PtGeSeTe (R3m)

PtGeSeTe was built from SnGeSeTe (R3m; itself made from GeTe by substitution) by replacing Sn by Pt.

Method
We optimised the atoms and lattice with plane-wave PBEsol in VASP, keeping the symmetry. For comparison we relaxed it with the machine-learned potential MACE-MPA-0.

Computing times, on virtual CPUs of a shared server
Method | k-points | One run
PBEsol (VASP) | 10×10×10 | 66 s on 1 CPU
MACE-MPA-0 | n/a | under 1 s on 1 CPU
One run is the wall time to compute the 4-atom cell from scratch, at fixed geometry with those k-points, plus any analysis of its bands, orbitals and charges, which differs between methods.

A machine-learned potential finds that this structure, once disturbed, distorts and gains at least 44 meV per atom. The density of states is a broadened average over interpolated bands, and can be 20% or more from the value at the Fermi level itself. The Fermi velocity is from interpolated bands, which at times puts it 10 to 20% too low.

Structure
The crystal is trigonal (R3m). Its primitive cell in fractional coordinates:
a, b, c = 3.939, 3.939, 6.593 Å; α, β, γ = 107.38°, 107.38°, 60°
Ge 0.5057 0.5057 0.5172
Se 0.2565 0.2565 0.7694
Pt 0.9964 0.9964 0.9893
Te 0.7414 0.7414 0.2241

Properties
Property | PBEsol | MACE-MPA-0
Formation energy (eV/atom) | −0.127 | −0.123
Volume per atom (Å³) | 20.79 | 22.35
Density of states at E_F (states/eV per atom) | 0.49 | n/a
Mean Fermi velocity (10⁵ m/s) | 9.3 | n/a

It has no band gap in PBEsol.

Stability
At 0 K, MACE-MPA-0 finds it unstable against strain.